Relaxed structures: ScCo2Ag

In ScCo2Ag, every Sc atom was replaced by Y or La. Each began in the structure of ScCo2Ag, and the atoms and the lattice relaxed within its symmetry.

ScCo2Ag (P4/mmm), spin-polarized, relaxed in LDA (VASP):
{"group": "P4/mmm", "cell": {"a": 3.842, "c": 3.594}, "sites": [["Ag", "1c", 0.5, 0.5, 0], ["Co", "2e", 0, 0.5, 0.5], ["Sc", "1a", 0, 0, 0]]}

ScCo2Ag (P4/mmm), spin-polarized, relaxed in SCAN+rVV10 (VASP) (doubtful: it relaxed to a cell whose proportions differ from the given one's by over 8%):
{"group": "P4/mmm", "cell": {"a": 3.803, "c": 4.037}, "sites": [["Ag", "1c", 0.5, 0.5, 0], ["Co", "2e", 0, 0.5, 0.5], ["Sc", "1a", 0, 0, 0]]}

YCo2Ag (P4/mmm), spin-polarized, unstable to distortion according to a learned potential, relaxed in LDA (VASP):
{"group": "P4/mmm", "cell": {"a": 4.013, "c": 3.648}, "sites": [["Ag", "1c", 0.5, 0.5, 0], ["Co", "2e", 0, 0.5, 0.5], ["Y", "1a", 0, 0, 0]]}

YCo2Ag (P4/mmm), spin-polarized, unstable to distortion according to a learned potential, relaxed in r2SCAN (VASP) (doubtful):
{"group": "P4/mmm", "cell": {"a": 4.01, "c": 4.16}, "sites": [["Ag", "1c", 0.5, 0.5, 0], ["Co", "2e", 0, 0.5, 0.5], ["Y", "1a", 0, 0, 0]]}

YCo2Ag (P4/mmm), spin-polarized, unstable to distortion according to a learned potential, relaxed in SCAN+rVV10 (VASP) (doubtful):
{"group": "P4/mmm", "cell": {"a": 3.96, "c": 4.26}, "sites": [["Ag", "1c", 0.5, 0.5, 0], ["Co", "2e", 0, 0.5, 0.5], ["Y", "1a", 0, 0, 0]]}

LaCo2Ag (P4/mmm), spin-polarized, unstable to distortion according to a learned potential, relaxed in LDA (VASP):
{"group": "P4/mmm", "cell": {"a": 4.188, "c": 3.567}, "sites": [["Ag", "1c", 0.5, 0.5, 0], ["Co", "2e", 0, 0.5, 0.5], ["La", "1a", 0, 0, 0]]}

LaCo2Ag (P4/mmm), spin-polarized, unstable to distortion according to a learned potential, relaxed in r2SCAN (VASP):
{"group": "P4/mmm", "cell": {"a": 4.255, "c": 3.838}, "sites": [["Ag", "1c", 0.5, 0.5, 0], ["Co", "2e", 0, 0.5, 0.5], ["La", "1a", 0, 0, 0]]}

LaCo2Ag (P4/mmm), spin-polarized, unstable to distortion according to a learned potential, relaxed in SCAN+rVV10 (VASP) (doubtful):
{"group": "P4/mmm", "cell": {"a": 4.097, "c": 4.462}, "sites": [["Ag", "1c", 0.5, 0.5, 0], ["Co", "2e", 0, 0.5, 0.5], ["La", "1a", 0, 0, 0]]}

YCo2Ag (P4/mmm), held on the lattice of ScCo2Ag, spin-polarized, relaxed in PBEsol (our DFT code):
{"group": "P4/mmm", "cell": {"a": 3.871, "c": 3.674}, "sites": [["Ag", "1c", 0.5, 0.5, 0], ["Co", "2e", 0, 0.5, 0.5], ["Y", "1a", 0, 0, 0]]}

YCo2Ag (P4/mmm), held on the lattice of ScCo2Ag, spin-polarized, relaxed in LDA (VASP):
{"group": "P4/mmm", "cell": {"a": 3.842, "c": 3.594}, "sites": [["Ag", "1c", 0.5, 0.5, 0], ["Co", "2e", 0, 0.5, 0.5], ["Y", "1a", 0, 0, 0]]}

YCo2Ag (P4/mmm), held on the lattice of ScCo2Ag, spin-polarized, relaxed in r2SCAN (VASP):
{"group": "P4/mmm", "cell": {"a": 3.854, "c": 3.946}, "sites": [["Ag", "1c", 0.5, 0.5, 0], ["Co", "2e", 0, 0.5, 0.5], ["Y", "1a", 0, 0, 0]]}

YCo2Ag (P4/mmm), held on the lattice of ScCo2Ag, spin-polarized, relaxed in SCAN+rVV10 (VASP) (doubtful: it relaxed to a cell whose proportions differ from the given one's by over 8%):
{"group": "P4/mmm", "cell": {"a": 3.803, "c": 4.038}, "sites": [["Ag", "1c", 0.5, 0.5, 0], ["Co", "2e", 0, 0.5, 0.5], ["Y", "1a", 0, 0, 0]]}
